Crystal record: TmVSi2 (I41/amd)

The starting structure is that of MgPrSi2 (I41/amd), with Pr replaced by Tm, and Mg replaced by V.

VASP relaxed the atoms and the lattice in PBE, with PBE PAW potentials (Si, V_pv, Tm_3), a 520 eV cutoff, Gaussian smearing of 0.1 eV and 7×7×7 k-points along the computed cell's own vectors. The spins are collinear and spin–orbit coupling is left out, so no moment has an orbital part. An atom's moment is the part within a sphere round it, so the atoms' moments needn't add up to the cell's. In a test, a search of spin orders like the one below ended with antiparallel spins for three in four known antiferromagnets, and with parallel ones for seven in eight ferromagnets.

Computing times, on virtual CPUs of a shared Intel Xeon server
Method | k-points | Work | Runs | Total CPU time
PBE (VASP) | 7×7×7 | 1 cell of 16 atoms, relaxed | 4 | 2.4 h
A total includes any relaxation, mostly from another method's geometry, and further runs for band edges, spin states, other properties or references, whose cells and meshes can differ.

The 4f electrons of Tm are frozen in the core, as in Tm³⁺, so no computed moment includes theirs. By Hund's rules the free ion has 7 μB, from spin and orbit together, and a crystal's field can lower that. The PBE formation energy is against the pure elements, each relaxed by the same method, and has no fitted corrections. In a test on known compounds, such values lay typically 0.05 eV per atom from measured enthalpies, and over 0.18 in one case of ten. It doesn't show whether the crystal is stable against other compounds.

Net spin moment of the 16-atom cell, without the 4f electrons of Tm: PBE gives 0.00 μB
Formation energy: PBE gives −0.538 eV/atom
Volume: PBE gives 17.09 Å³ per atom

In PBE the state given has no atom with a moment of 0.1 μB or more, and no gap or one of under 0.1 eV. Its spins started with sizes of 2.5 μB on V. The crystal was first relaxed from a start with parallel spins, and two other patterns of signs were then tried at that geometry. The first state is the one given. The nearest other had no atom with a moment of 0.1 μB or more, with a net moment of 0.00 μB for this cell, and lay within 1 meV per atom of V of it, above or below. So small a difference leaves the true order open. The relaxation kept the symmetry of the atoms and their starting spins. Any distortions of under 0.02 Å were then averaged out.

The crystal is tetragonal (I41/amd). Its 16-atom cell in fractional coordinates:
a, b, c = 3.896, 3.896, 18.224 Å; α, β, γ = 96.14°, 83.86°, 90°
Si 0.7066 0.7934 0.5869
Si 0.8583 0.6417 0.2834
Si 0.6417 0.8583 0.7166
Si 0.8917 0.1083 0.2166
Si 0.0434 0.9566 0.9131
Si 0.1083 0.8917 0.7834
Si 0.9566 0.0434 0.0869
Si 0.7934 0.7066 0.4131
V 0.5003 0.9997 0.9994
V 0.9997 0.5003 0.0006
V 0.7503 0.2497 0.4994
V 0.2497 0.7503 0.5006
Tm 0.1741 0.3259 0.6518
Tm 0.3259 0.1741 0.3482
Tm 0.4241 0.5759 0.1518
Tm 0.5759 0.4241 0.8482

Spin moments in μB, without the 4f electrons of Tm, in the same order of atoms:
PBE: 0.00 0.00 0.00 0.00 0.00 0.00 0.00 0.00 0.00 0.00 0.00 0.00 0.00 0.00 0.00 0.00